Crystal record: Ga5AlP5As (Cm)

The starting structure is that of GaP (R-3m), with 1/6 of the P replaced by As and 1/6 of the Ga replaced by Al in one ordered arrangement.

We optimised the atoms and lattice with plane-wave LDA in VASP, keeping the symmetry. We then ran the hybrid HSE06@PBE (GPAW) and r2SCAN (VASP) on the result. For comparison we relaxed it with the machine-learned potential MACE-MPA-0.

Computing times, on virtual CPUs of a shared server
Method | k-points | One run
LDA (VASP) | 7×7×7 | not given
r2SCAN (VASP) | 7×7×7 | not given
HSE06@PBE (GPAW) | 4×4×4 | 13 min on 4 CPUs
MACE-MPA-0 | n/a | under 1 s on 1 CPU
One run is the wall time to compute the 12-atom cell from scratch, at fixed geometry with those k-points, plus any analysis of its bands, orbitals and charges, which differs between methods.

The formation energy's elemental references include orthorhombic P.

The crystal is monoclinic (Cm). Its primitive cell in extended XYZ format, in Å:
12
Lattice="1.0871 -3.6741 0 5.665 3.6741 0 1.089 2.3201 9.8045" pbc="T T T"
Al 4.566 1.351 1.424
P 5.713 -0.307 0.175
P 2.125 -1.369 3.048
P 5.719 1.692 3.472
P 5.628 3.663 6.738
P 2.139 2.631 9.641
Ga 2.218 0.656 1.844
Ga 4.533 3.339 4.682
Ga 3.321 -1.015 5.025
Ga 5.601 1.657 7.973
Ga 3.327 0.985 8.456
As 2.157 0.638 6.348

Property | Method and value
Band gap (eV) | LDA gives 0.51, HSE06@PBE gives 1.22, r2SCAN gives 0.85
Formation energy (eV/atom) | LDA gives −0.274, MACE-MPA-0 gives −0.285
Volume per atom (Å³) | LDA gives 20.27, MACE-MPA-0 gives 21.22
Bulk modulus (GPa) | MACE-MPA-0 gives 73
Harmonic-mean hole mass (m_e) | LDA gives 0.22, r2SCAN gives 0.25

In LDA the gap is indirect; the valence edge is mainly P p, Ga p and As p. The tight-binding model GFN1-xTB disagrees on the volume per atom, giving 23.65 Å³.

At 0 K, MACE-MPA-0 finds no imaginary vibration in a supercell of 24 atoms.